HfLu2Au (P4/mmm)

This crystal was derived from HfZr2Pd (P4/mmm) by replacing Pd by Au, then replacing Zr by Lu.

How was it computed?
The geometry is from r2SCAN (our DFT code, 500 eV cutoff) under symmetry constraints. Values from the hybrid HSE06 (our DFT code), PBEsol (our DFT code) and the machine-learned potential PET-OMat-S follow a separate relaxation.

Computing times, on virtual CPUs of a shared Intel Xeon server
Method | k-points | One run
r2SCAN (our DFT code) | 11×11×4 | 2.1 min on 1 CPU
r2SCAN (VASP) | 11×11×4 | not given
PBEsol (our DFT code) | 11×11×4 | 82 s on 1 CPU
MS-B86bl (VASP) | 11×11×4 | not given
r2SCAN+SOC (our DFT code) | 11×11×4 | 3 min on 2 CPUs
HSE06 (our DFT code) | 9×9×3 | 1.9 min on 4 CPUs
HISS (our DFT code) | 9×9×3 | 87 s on 4 CPUs
PET-OMat-S | n/a | under 1 s on 1 CPU
One run is the wall time to compute the 4-atom cell from scratch, at fixed geometry with those k-points, plus any analysis of its bands, orbitals and charges, which differs between methods.

The Fermi velocity is from interpolated bands, which at times puts it 10 to 20% too low. HSE06 tends to make a metal's bands too wide and its moments too large, so a GGA is often nearer to measurement. The density of states is a broadened average over interpolated bands, and can be 20% or more from the value at the Fermi level itself.

What does the calculation predict?
Property | r2SCAN | HSE06 | PBEsol | PET-OMat-S
Formation energy (eV/atom) | −0.393 | −0.344 | −0.370 | −0.388
Volume per atom (Å³) | 23.30 | 24.08 | 22.48 | 23.63
Bulk modulus (GPa) | n/a | 77 | 87 | 78
Density of states at E_F (states/eV per atom) | 0.82 | 0.77 | 0.80 | n/a
Shear modulus (GPa) | n/a | 39 | 44 | 37
Debye temperature from elasticity (K) | n/a | 203 | 212 | 198
Highest phonon at Γ (cm⁻¹) | 110 | 108 | 112 | 105
Mean Fermi velocity (10⁵ m/s) | 3.5 | 3.6 | 3.6 | n/a

It has no band gap in r2SCAN, and the states at the Fermi level are mainly Lu d and Hf d. It has none in HSE06 or HISS either.

What is known of its stability?
At 0 K, r2SCAN finds no imaginary vibration at the zone centre.

Where are the atoms?
{"space_group": "P4/mmm (No. 123)", "abc_angstrom": [3.338, 3.338, 8.363], "angles": [90, 90, 90], "sites": [["Lu", "2h", 0.5, 0.5, 0.2721], ["Au", "1b", 0, 0, 0.5], ["Hf", "1a", 0, 0, 0]]}